Relaxed structures: YScGa4N6

The amount of C in YScGa4N6 was varied, by putting it in place of one N atom (site 3 of 4) in cells of 36, 24 and 12 atoms. In each cell the atoms and the lattice relaxed.

C substituting for N (site 3 of 4) in YScGa4N6 (Cm), 5.56% C, spin-polarized, relaxed in PBE (VASP):
36
Lattice="2.9377 -5.1219 5.2567 2.9377 5.1219 5.2567 -5.8789 0 5.2587" pbc="T T T"
N -1.766 0 3.227
N 0.839 -1.917 3.339
N 0.839 1.917 3.339
Ga 0.954 -1.788 5.297
Sc -1.761 0 5.348
Ga 0.954 1.788 5.297
C -3.994 0 5.633
N 1.883 0 5.646
N 2.011 -3.292 5.969
N -0.902 -1.828 5.978
N -0.902 1.828 5.978
N 2.011 3.292 5.969
Ga 1.946 -3.37 7.937
Ga -0.983 -1.742 7.949
Ga -0.983 1.742 7.949
Ga 1.946 3.37 7.937
Y 1.891 0 8.034
Y -3.979 0 8.07
N -1.754 0 8.485
N 4.108 0 8.5
N -2.099 -3.199 8.6
N 0.846 -1.909 8.611
N 0.846 1.909 8.611
N -2.099 3.199 8.6
Ga -1.986 -3.33 10.579
Ga 0.955 -1.775 10.567
Sc -1.863 0 10.603
Sc 4.035 0 10.616
Ga 0.955 1.775 10.567
Ga -1.986 3.33 10.579
N 1.907 0 10.937
N -0.914 -1.776 11.229
N -0.914 1.776 11.229
Ga -0.994 -1.737 13.201
Ga -0.994 1.737 13.201
Y 1.883 0 13.283

C substituting for N (site 3 of 4) in YScGa4N6 (Cm), 8.33% C, spin-polarized, relaxed in PBE (VASP):
24
Lattice="-5.8792 0 -0.0038 -2.9396 5.1374 -0.0019 -0.007 0 -10.515" pbc="T T T"
Sc -1.761 0 -10.444
Ga -4.941 1.798 -10.45
Ga -2.001 3.34 -10.448
C -4.009 0 -10.155
N -6.814 1.817 -9.794
N -3.875 3.321 -9.793
Ga -6.864 1.744 -7.829
Ga -3.924 3.393 -7.827
Y -3.967 0 -7.716
N -1.748 0 -7.248
N -5.026 1.917 -7.171
N -2.086 3.22 -7.169
Ga -4.921 1.788 -5.22
Ga -1.982 3.349 -5.218
Sc -1.853 0 -5.141
N -3.987 0 -4.848
N -6.789 1.821 -4.553
N -3.849 3.317 -4.551
Ga -6.879 1.756 -2.58
Ga -3.94 3.382 -2.578
Y -4.01 0 -2.486
N -1.78 0 -2.06
N -5.051 1.927 -1.922
N -2.111 3.211 -1.92

C substituting for N (site 3 of 4) in YScGa4N6 (Cm), 16.7% C, spin-polarized, relaxed in PBE (VASP):
12
Lattice="-0.0115 0 -5.1939 -5.9068 0 -0.0131 -2.9534 5.2048 -0.0065" pbc="T T T"
Sc -1.771 0 -5.082
Ga -4.958 1.819 -5.135
Ga -2.005 3.386 -5.129
C -4.04 0 -4.857
N -6.842 1.85 -4.517
N -3.889 3.355 -4.51
Ga -6.912 1.777 -2.553
Ga -3.959 3.428 -2.547
Y -4.015 0 -2.376
N -1.767 0 -2.027
N -5.073 1.961 -1.922
N -2.12 3.244 -1.915
